Crystal record: AlGaS2Te (P43)

AlGaS2Te was derived from Ga2S2Te (I41md) by making a 2 + 2 superlattice of Ga and Al (001) planes, then rearranging the Al and Ga atoms into a pattern of space group P43.

How was it computed?
The geometry is from HSE06 (VASP, 450 eV cutoff) under symmetry constraints. Values from r2SCAN (VASP) and the machine-learned potential PET-MAD-S 1.6 follow a separate relaxation.

Computing times, on virtual CPUs of a shared Intel Xeon server
Method | k-points | One run
HSE06 (VASP) | 2×2×2 | not given
r2SCAN (VASP) | 3×3×2 | not given
SCAN (GPAW) | 3×3×2 | 5.3 min on 6 CPUs
TASK (GPAW) | 3×3×2 | 14 min on 4 CPUs
r2SCAN0 (VASP) | 2×2×1 | not given
PET-MAD-S 1.6 | n/a | under 1 s on 1 CPU
One run is the wall time to compute the 20-atom cell from scratch, at fixed geometry with those k-points, plus any analysis of its bands, orbitals and charges, which differs between methods. Semilocal runs correct the energies, forces and stresses of HSE06 (VASP) for a coarse k-mesh, and a single run's time leaves them out.

Spin-orbit coupling is left out of the properties listed below, though the crystal holds Te. The formation energy's elemental references include the S8 molecule. The HSE06 k-mesh is coarse, which can put its gap about 0.05 eV off.

Where are the atoms?
The crystal is tetragonal, P43 (No. 78), with a = 7.124 Å, c = 10.230 Å. Its sites are S 4a (0.250, 0.012, 0.0266), 4a (0.250, 0.489, 0.0292); Al 4a (0.251, 0.536, 0.2490); Ga 4a (0.025, 0.250, 0.0003); Te 4a (0.254, 0.254, 0.4064). Al has 3 S at 2.27 to 2.30 and 1 Te at 2.57 Å; Ga has 3 S at 2.30 to 2.36 and 1 Te at 2.55 Å.

What does the calculation predict?
Property | HSE06 | r2SCAN | PET-MAD-S 1.6
Band gap (eV) | 3.25 | 2.69 | n/a
Formation energy (eV/atom) | −0.838 | −0.872 | −0.900
Volume per atom (Å³) | 25.96 | 25.83 | 25.84
Bulk modulus (GPa) | n/a | n/a | 32
Harmonic-mean hole mass (m_e) | n/a | 1.71 | n/a
Shear modulus (GPa) | n/a | n/a | 23

In HSE06 the gap is indirect. r2SCAN0 typically makes a semiconductor's gap 0.7 eV too wide. The hybrid r2SCAN0 in the program VASP disagrees on the band gap, giving 4.17 eV.

What is known of its stability?
At 0 K, PBEsol in the program VASP finds no imaginary vibration at the zone centre.